Relaxed structures: Sr2AlNbO6

In Sr2AlNbO6, every Sr atom was replaced by Ca, Ba or Pb. Each began in the structure of Sr2AlNbO6, and the atoms and the lattice relaxed within its symmetry.

Ca2AlNbO6 (P4/mmm), unstable to distortion according to a learned potential, relaxed in PBEsol (Quantum ESPRESSO):
{"group": "P4/mmm", "cell": {"a": 3.867, "c": 7.685}, "sites": [["Al", "1d", 0.5, 0.5, 0.5], ["Ca", "2g", 0, 0, 0.2947], ["Nb", "1c", 0.5, 0.5, 0], ["O", "2e", 0, 0.5, 0.5], ["O", "2f", 0, 0.5, 0], ["O", "2h", 0.5, 0.5, 0.2541]]}

Ba2AlNbO6 (P4/mmm), relaxed in PBEsol (Quantum ESPRESSO):
{"group": "P4/mmm", "cell": {"a": 4.001, "c": 7.975}, "sites": [["Al", "1d", 0.5, 0.5, 0.5], ["Ba", "2g", 0, 0, 0.273], ["Nb", "1c", 0.5, 0.5, 0], ["O", "2e", 0, 0.5, 0.5], ["O", "2f", 0, 0.5, 0], ["O", "2h", 0.5, 0.5, 0.2465]]}

Ca2AlNbO6 (P4/mmm), held on the lattice of Sr2AlNbO6, relaxed in PBEsol (Quantum ESPRESSO):
{"group": "P4/mmm", "cell": {"a": 3.921, "c": 7.776}, "sites": [["Al", "1d", 0.5, 0.5, 0.5], ["Ca", "2g", 0, 0, 0.2958], ["Nb", "1c", 0.5, 0.5, 0], ["O", "2e", 0, 0.5, 0.5], ["O", "2f", 0, 0.5, 0], ["O", "2h", 0.5, 0.5, 0.2532]]}
